Relaxed structures: In6N3P2As

In In6N3P2As, every In atom was replaced by Al or Ga. Each began in the structure of In6N3P2As, and the atoms and the lattice relaxed within its symmetry.

In6N3P2As (Pmm2), unstable to distortion according to a learned potential, relaxed in PBEsol (VASP):
{"group": "Pmm2", "cell": {"a": 3.453, "b": 5.205, "c": 11.239}, "sites": [["As", "1b", 0, 0.5, 0.6641], ["In", "1a", 0, 0, 0.3326], ["In", "1a", 0, 0, 0.7082], ["In", "1a", 0, 0, 0.9846], ["In", "1d", 0.5, 0.5, 0.1602], ["In", "1d", 0.5, 0.5, 0.448], ["In", "1d", 0.5, 0.5, 0.8698], ["N", "1b", 0, 0.5, 0.3136], ["N", "1b", 0, 0.5, 0.9985], ["N", "1c", 0.5, 0, 0.8519], ["P", "1c", 0.5, 0, 0.1608], ["P", "1c", 0.5, 0, 0.5077]]}

In6N3P2As (Pmm2), unstable to distortion according to a learned potential, relaxed in MS-PBEl (VASP):
{"group": "Pmm2", "cell": {"a": 3.489, "b": 5.247, "c": 11.297}, "sites": [["As", "1b", 0, 0.5, 0.6643], ["In", "1a", 0, 0, 0.3337], ["In", "1a", 0, 0, 0.7089], ["In", "1a", 0, 0, 0.985], ["In", "1d", 0.5, 0.5, 0.1597], ["In", "1d", 0.5, 0.5, 0.4473], ["In", "1d", 0.5, 0.5, 0.8685], ["N", "1b", 0, 0.5, 0.3136], ["N", "1b", 0, 0.5, 0.9979], ["N", "1c", 0.5, 0, 0.8523], ["P", "1c", 0.5, 0, 0.1616], ["P", "1c", 0.5, 0, 0.5074]]}

Al6N3P2As (Pmm2), unstable to distortion according to a learned potential, relaxed in PBEsol (VASP):
{"group": "Pmm2", "cell": {"a": 3.028, "b": 4.739, "c": 10.375}, "sites": [["Al", "1a", 0, 0, 0.3323], ["Al", "1a", 0, 0, 0.7197], ["Al", "1a", 0, 0, 0.9788], ["Al", "1d", 0.5, 0.5, 0.1601], ["Al", "1d", 0.5, 0.5, 0.4329], ["Al", "1d", 0.5, 0.5, 0.8805], ["As", "1b", 0, 0.5, 0.6683], ["N", "1b", 0, 0.5, 0.309], ["N", "1b", 0, 0.5, 0.9996], ["N", "1c", 0.5, 0, 0.8552], ["P", "1c", 0.5, 0, 0.1561], ["P", "1c", 0.5, 0, 0.5076]]}

Ga6N3P2As (Pmm2), relaxed in PBEsol (VASP):
{"group": "Pmm2", "cell": {"a": 3.563, "b": 3.565, "c": 14.777}, "sites": [["As", "1b", 0, 0.5, 0.6461], ["Ga", "1a", 0, 0, 0.0159], ["Ga", "1a", 0, 0, 0.3469], ["Ga", "1a", 0, 0, 0.7514], ["Ga", "1d", 0.5, 0.5, 0.2104], ["Ga", "1d", 0.5, 0.5, 0.5417], ["Ga", "1d", 0.5, 0.5, 0.8838], ["N", "1b", 0, 0.5, 0.2789], ["N", "1b", 0, 0.5, 0.9473], ["N", "1c", 0.5, 0, 0.8196], ["P", "1c", 0.5, 0, 0.1131], ["P", "1c", 0.5, 0, 0.445]]}

Ga6N3P2As (Pmm2), relaxed in MS-PBEl (VASP):
{"group": "Pmm2", "cell": {"a": 3.591, "b": 3.598, "c": 14.855}, "sites": [["As", "1c", 0.5, 0, 0.3537], ["Ga", "1a", 0, 0, 0.249], ["Ga", "1a", 0, 0, 0.6518], ["Ga", "1a", 0, 0, 0.9844], ["Ga", "1d", 0.5, 0.5, 0.1174], ["Ga", "1d", 0.5, 0.5, 0.4569], ["Ga", "1d", 0.5, 0.5, 0.7899], ["N", "1b", 0, 0.5, 0.1811], ["N", "1c", 0.5, 0, 0.0536], ["N", "1c", 0.5, 0, 0.7208], ["P", "1b", 0, 0.5, 0.554], ["P", "1b", 0, 0.5, 0.8874]]}
